Relaxed structures: YZr2N3

In YZr2N3, every Y atom was replaced by Sc, Dy or Lu. Each began in the structure of YZr2N3, and the atoms and the lattice relaxed within its symmetry.

YZr2N3 (P-3m1), relaxed in PBEsol (our DFT code):
{"group": "P-3m1", "cell": {"a": 3.275, "c": 8.064}, "sites": [["N", "1b", 0, 0, 0.5], ["N", "2d", "1/3", "2/3", 0.8184], ["Y", "1a", 0, 0, 0], ["Zr", "2d", "1/3", "2/3", 0.3391]]}

YZr2N3 (P-3m1), relaxed in vdW-DF3-opt2 (Quantum ESPRESSO):
{"group": "P-3m1", "cell": {"a": 3.297, "c": 8.111}, "sites": [["N", "1b", 0, 0, 0.5], ["N", "2d", "1/3", "2/3", 0.8189], ["Y", "1a", 0, 0, 0], ["Zr", "2d", "1/3", "2/3", 0.3393]]}

YZr2N3 (P-3m1), relaxed in optB86b-vdW+U (VASP):
{"group": "P-3m1", "cell": {"a": 3.294, "c": 8.104}, "sites": [["N", "1b", 0, 0, 0.5], ["N", "2d", "1/3", "2/3", 0.8189], ["Y", "1a", 0, 0, 0], ["Zr", "2d", "1/3", "2/3", 0.3393]]}

YZr2N3 (P-3m1), relaxed in optB88-vdW (SIESTA):
{"group": "P-3m1", "cell": {"a": 3.313, "c": 8.146}, "sites": [["N", "1b", 0, 0, 0.5], ["N", "2d", "1/3", "2/3", 0.8191], ["Y", "1a", 0, 0, 0], ["Zr", "2d", "1/3", "2/3", 0.3394]]}

ScZr2N3 (P-3m1), relaxed in PBEsol (our DFT code):
{"group": "P-3m1", "cell": {"a": 3.2, "c": 7.829}, "sites": [["N", "1b", 0, 0, 0.5], ["N", "2d", "1/3", "2/3", 0.8354], ["Sc", "1a", 0, 0, 0], ["Zr", "2d", "1/3", "2/3", 0.3326]]}

ScZr2N3 (P-3m1), relaxed in vdW-DF3-opt2 (Quantum ESPRESSO):
{"group": "P-3m1", "cell": {"a": 3.218, "c": 7.876}, "sites": [["N", "1b", 0, 0, 0.5], ["N", "2d", "1/3", "2/3", 0.8362], ["Sc", "1a", 0, 0, 0], ["Zr", "2d", "1/3", "2/3", 0.3325]]}

ScZr2N3 (P-3m1), relaxed in optB86b-vdW+U (VASP):
{"group": "P-3m1", "cell": {"a": 3.218, "c": 7.874}, "sites": [["N", "1b", 0, 0, 0.5], ["N", "2d", "1/3", "2/3", 0.8354], ["Sc", "1a", 0, 0, 0], ["Zr", "2d", "1/3", "2/3", 0.3327]]}

DyZr2N3 (P-3m1), spin-polarized, relaxed in r2SCAN (our DFT code):
{"group": "P-3m1", "cell": {"a": 3.29, "c": 8.183}, "sites": [["Dy", "1a", 0, 0, 0], ["N", "1b", 0, 0, 0.5], ["N", "2d", "1/3", "2/3", 0.815], ["Zr", "2d", "1/3", "2/3", 0.3385]]}

DyZr2N3 (P-3m1), spin-polarized, relaxed in HSE06 (our DFT code):
{"group": "P-3m1", "cell": {"a": 3.275, "c": 8.175}, "sites": [["Dy", "1a", 0, 0, 0], ["N", "1b", 0, 0, 0.5], ["N", "2d", "1/3", "2/3", 0.8135], ["Zr", "2d", "1/3", "2/3", 0.3392]]}

LuZr2N3 (P-3m1), relaxed in optB86b-vdW+U (VASP):
{"group": "P-3m1", "cell": {"a": 3.267, "c": 8.008}, "sites": [["Lu", "1a", 0, 0, 0], ["N", "1b", 0, 0, 0.5], ["N", "2d", "1/3", "2/3", 0.8269], ["Zr", "2d", "1/3", "2/3", 0.3379]]}

LuZr2N3 (P-3m1), relaxed in r2SCAN (our DFT code):
{"group": "P-3m1", "cell": {"a": 3.271, "c": 8.018}, "sites": [["Lu", "1a", 0, 0, 0], ["N", "1b", 0, 0, 0.5], ["N", "2d", "1/3", "2/3", 0.8274], ["Zr", "2d", "1/3", "2/3", 0.3383]]}

LuZr2N3 (P-3m1), relaxed in HSE06 (our DFT code):
{"group": "P-3m1", "cell": {"a": 3.262, "c": 8.01}, "sites": [["Lu", "1a", 0, 0, 0], ["N", "1b", 0, 0, 0.5], ["N", "2d", "1/3", "2/3", 0.8257], ["Zr", "2d", "1/3", "2/3", 0.3395]]}

LuZr2N3 (P-3m1), relaxed in optB88-vdW (SIESTA):
{"group": "P-3m1", "cell": {"a": 3.286, "c": 8.054}, "sites": [["Lu", "1a", 0, 0, 0], ["N", "1b", 0, 0, 0.5], ["N", "2d", "1/3", "2/3", 0.8268], ["Zr", "2d", "1/3", "2/3", 0.3382]]}

ScZr2N3 (P-3m1), held on the lattice of YZr2N3, relaxed in PBEsol (our DFT code):
{"group": "P-3m1", "cell": {"a": 3.275, "c": 8.064}, "sites": [["N", "1b", 0, 0, 0.5], ["N", "2d", "1/3", "2/3", 0.8332], ["Sc", "1a", 0, 0, 0], ["Zr", "2d", "1/3", "2/3", 0.3334]]}

ScZr2N3 (P-3m1), held on the lattice of YZr2N3, relaxed in optB86b-vdW+U (VASP):
{"group": "P-3m1", "cell": {"a": 3.294, "c": 8.104}, "sites": [["N", "1b", 0, 0, 0.5], ["N", "2d", "1/3", "2/3", 0.8334], ["Sc", "1a", 0, 0, 0], ["Zr", "2d", "1/3", "2/3", 0.3335]]}

ScZr2N3 (P-3m1), held on the lattice of YZr2N3, relaxed in r2SCAN (our DFT code):
{"group": "P-3m1", "cell": {"a": 3.301, "c": 8.121}, "sites": [["N", "1b", 0, 0, 0.5], ["N", "2d", "1/3", "2/3", 0.8332], ["Sc", "1a", 0, 0, 0], ["Zr", "2d", "1/3", "2/3", 0.3338]]}

ScZr2N3 (P-3m1), held on the lattice of YZr2N3, relaxed in HSE06 (our DFT code):
{"group": "P-3m1", "cell": {"a": 3.279, "c": 8.111}, "sites": [["N", "1b", 0, 0, 0.5], ["N", "2d", "1/3", "2/3", 0.8335], ["Sc", "1a", 0, 0, 0], ["Zr", "2d", "1/3", "2/3", 0.3346]]}
